K2BaTiO4 (C2/m)

The starting structure is that of RbYO2 (R-3m), with Rb replaced by K and Y replaced by equal parts of Ba and Ti in one ordered arrangement.

Method
The geometry is from PBEsol (VASP, 520 eV cutoff) under symmetry constraints. Single-point runs followed with r2SCAN (VASP). Values from the machine-learned potential MACE-MPA-0 follow a separate relaxation.

Computing times, on virtual CPUs of a shared server
Method | k-points | One run
PBEsol (VASP) | 8×4×8 | 4.9 min on 1 CPU
r2SCAN (VASP) | 8×4×8 | 5.2 min on 2 CPUs
MACE-MPA-0 | n/a | under 1 s on 1 CPU
One run is the wall time to compute the 8-atom cell from scratch, at fixed geometry with those k-points, plus any analysis of its bands, orbitals and charges, which differs between methods.

A machine-learned potential finds that this structure, once disturbed, distorts and gains at least 159 meV per atom.

Structure
The crystal is monoclinic, C2/m (No. 12), with a = 12.319 Å, b = 3.306 Å, c = 6.382 Å, β = 99.8°. Its sites are O 4i (0.0875, 0, 0.903), 4i (0.5946, 0, 0.274); K 4i (0.2447, 0, 0.220); Ti 2b (0, 1/2, 0); Ba 2c (0, 0, 1/2). K has 5 O at 2.55 to 2.86 Å; Ba has 6 O at 2.60 to 2.61 Å; Ti has 6 O at 1.93 to 2.12 Å.

Properties
Property | Method and value
Band gap (eV) | PBEsol gives 2.22, r2SCAN gives 2.61
Formation energy (eV/atom) | PBEsol gives −2.317, MACE-MPA-0 gives −2.332
Volume per atom (Å³) | PBEsol gives 16.01, MACE-MPA-0 gives 16.89
Bulk modulus (GPa) | MACE-MPA-0 gives 57
Harmonic-mean electron mass (m_e) | PBEsol gives 1.179
Harmonic-mean hole mass (m_e) | PBEsol gives 0.90

In PBEsol the gap is indirect; the valence edge is mainly O p; the conduction edge is mainly Ti d.

Stability
At 0 K, MACE-MPA-0 finds it unstable, with imaginary vibration at the zone centre (down to 335i cm⁻¹).